Relaxed structures: Ba2Mg4GaSn3

In Ba2Mg4GaSn3, every Ga atom was replaced by Al, In or Pb. Each began in the structure of Ba2Mg4GaSn3, and the atoms and the lattice relaxed within its symmetry.

Ba2Mg4GaSn3 (P-4m2), relaxed in MS2 (VASP):
{"group": "P-4m2", "cell": {"a": 4.79, "c": 12.228}, "sites": [["Ba", "2g", 0, 0.5, 0.2539], ["Ga", "1c", 0.5, 0.5, 0.5], ["Mg", "1a", 0, 0, 0], ["Mg", "1b", 0.5, 0.5, 0], ["Mg", "2g", 0, 0.5, 0.6295], ["Sn", "1d", 0, 0, 0.5], ["Sn", "2g", 0, 0.5, 0.8615]]}

Ba2Mg4AlSn3 (P-4m2), relaxed in PBEsol (VASP):
{"group": "P-4m2", "cell": {"a": 4.752, "c": 12.268}, "sites": [["Al", "1c", 0.5, 0.5, 0.5], ["Ba", "2g", 0, 0.5, 0.2515], ["Mg", "1a", 0, 0, 0], ["Mg", "1b", 0.5, 0.5, 0], ["Mg", "2g", 0, 0.5, 0.634], ["Sn", "1d", 0, 0, 0.5], ["Sn", "2g", 0, 0.5, 0.8625]]}

Ba2Mg4InSn3 (P-4m2), relaxed in PBEsol (VASP):
{"group": "P-4m2", "cell": {"a": 4.804, "c": 12.266}, "sites": [["Ba", "2g", 0, 0.5, 0.2486], ["In", "1c", 0.5, 0.5, 0.5], ["Mg", "1a", 0, 0, 0], ["Mg", "1b", 0.5, 0.5, 0], ["Mg", "2g", 0, 0.5, 0.6364], ["Sn", "1d", 0, 0, 0.5], ["Sn", "2g", 0, 0.5, 0.8645]]}

Ba2Mg4PbSn3 (P-4m2), relaxed in PBEsol (VASP):
{"group": "P-4m2", "cell": {"a": 4.868, "c": 12.134}, "sites": [["Ba", "2g", 0, 0.5, 0.2499], ["Mg", "1a", 0, 0, 0], ["Mg", "1b", 0.5, 0.5, 0], ["Mg", "2g", 0, 0.5, 0.6366], ["Pb", "1c", 0.5, 0.5, 0.5], ["Sn", "1d", 0, 0, 0.5], ["Sn", "2g", 0, 0.5, 0.8656]]}

Ba2Mg4PbSn3 (P-4m2), relaxed in MS2 (VASP):
{"group": "P-4m2", "cell": {"a": 4.892, "c": 12.218}, "sites": [["Ba", "2g", 0, 0.5, 0.25], ["Mg", "1a", 0, 0, 0], ["Mg", "1b", 0.5, 0.5, 0], ["Mg", "2g", 0, 0.5, 0.6364], ["Pb", "1c", 0.5, 0.5, 0.5], ["Sn", "1d", 0, 0, 0.5], ["Sn", "2g", 0, 0.5, 0.8657]]}

Ba2Mg4PbSn3 (P-4m2), held on the lattice of Ba2Mg4GaSn3, relaxed in r2SCAN (VASP):
{"group": "P-4m2", "cell": {"a": 4.826, "c": 12.193}, "sites": [["Ba", "2g", 0, 0.5, 0.25], ["Mg", "1a", 0, 0, 0], ["Mg", "1b", 0.5, 0.5, 0], ["Mg", "2g", 0, 0.5, 0.6368], ["Pb", "1c", 0.5, 0.5, 0.5], ["Sn", "1d", 0, 0, 0.5], ["Sn", "2g", 0, 0.5, 0.8652]]}

Ba2Mg4PbSn3 (P-4m2), held on the lattice of Ba2Mg4GaSn3, relaxed in PBEsol (VASP):
{"group": "P-4m2", "cell": {"a": 4.77, "c": 12.134}, "sites": [["Ba", "2g", 0, 0.5, 0.2499], ["Mg", "1a", 0, 0, 0], ["Mg", "1b", 0.5, 0.5, 0], ["Mg", "2g", 0, 0.5, 0.6378], ["Pb", "1c", 0.5, 0.5, 0.5], ["Sn", "1d", 0, 0, 0.5], ["Sn", "2g", 0, 0.5, 0.8645]]}
